Magnetic moments of Y3Ni4Sn2Ge2 (Immm)

The starting structure is that of Pr3Ag4Sn4 (Immm), with Ag replaced by Ni, the Sn on one of its sites replaced by Ge, and Pr replaced by Y.

Method
VASP relaxed the atoms and the lattice in PBE, with PBE PAW potentials (Ni_pv, Ge_d, Y_sv, Sn_d), a 520 eV cutoff, Gaussian smearing of 0.1 eV and 7×7×7 k-points along the computed cell's own vectors. The spins are collinear and spin–orbit coupling is left out, so no moment has an orbital part. An atom's moment is the part within a sphere round it, so the atoms' moments needn't add up to the cell's.

Computing times, on virtual CPUs of a shared Intel Xeon server
Method | k-points | Work | Runs | Total CPU time
PBE (VASP) | 7×7×7 | 1 cell of 11 atoms, relaxed | 6 | 12 h
A total includes any relaxation, mostly from another method's geometry, and further runs for band edges, spin states, other properties or references, whose cells and meshes can differ.

The PBE formation energy is against the pure elements, each relaxed by the same method, and has no fitted corrections. In a test on known compounds, such values lay typically 0.05 eV per atom from measured enthalpies, and over 0.18 in one case of ten. It doesn't show whether the crystal is stable against other compounds.

Structure
The crystal is orthorhombic (Immm). Its 11-atom cell in POSCAR format:
Y3Ni4Sn2Ge2
1.0
-4.175 0 0
0 6.9569 0
2.0875 -3.4785 -6.9766
Ni Ge Y Sn
4 2 3 2
Direct
0.3138 0.1181 0.6276
0.3138 0.5096 0.6276
0.6862 0.4904 0.3724
0.6862 0.8819 0.3724
0.2161 0.7161 0.4322
0.7839 0.2839 0.5678
0 0.5 0
0.1352 0.1352 0.2705
0.8648 0.8648 0.7295
0.5 0.7969 0
0.5 0.2031 0

Spin moments in μB, in the same order of atoms:
PBE: 0.00 0.00 0.00 0.00 0.00 0.00 0.00 0.00 0.00 0.00 0.00

Results
Property | Method and value
Net spin moment of the 11-atom cell | PBE gives 0.00 μB
Formation energy | PBE gives −0.616 eV/atom
Volume | PBE gives 18.42 Å³ per atom

In PBE the state given has no atom with a moment of 0.1 μB or more, and no gap or one of under 0.1 eV. Its spins started with sizes of 1.5 μB on Ni. The crystal was first relaxed from a start with parallel spins, and two other patterns of signs were then tried at that geometry. Both ended with much the same moments as the first. An order that wasn't tried may lie lower. The relaxation kept the symmetry of the atoms and their starting spins. Any distortions of under 0.02 Å were then averaged out.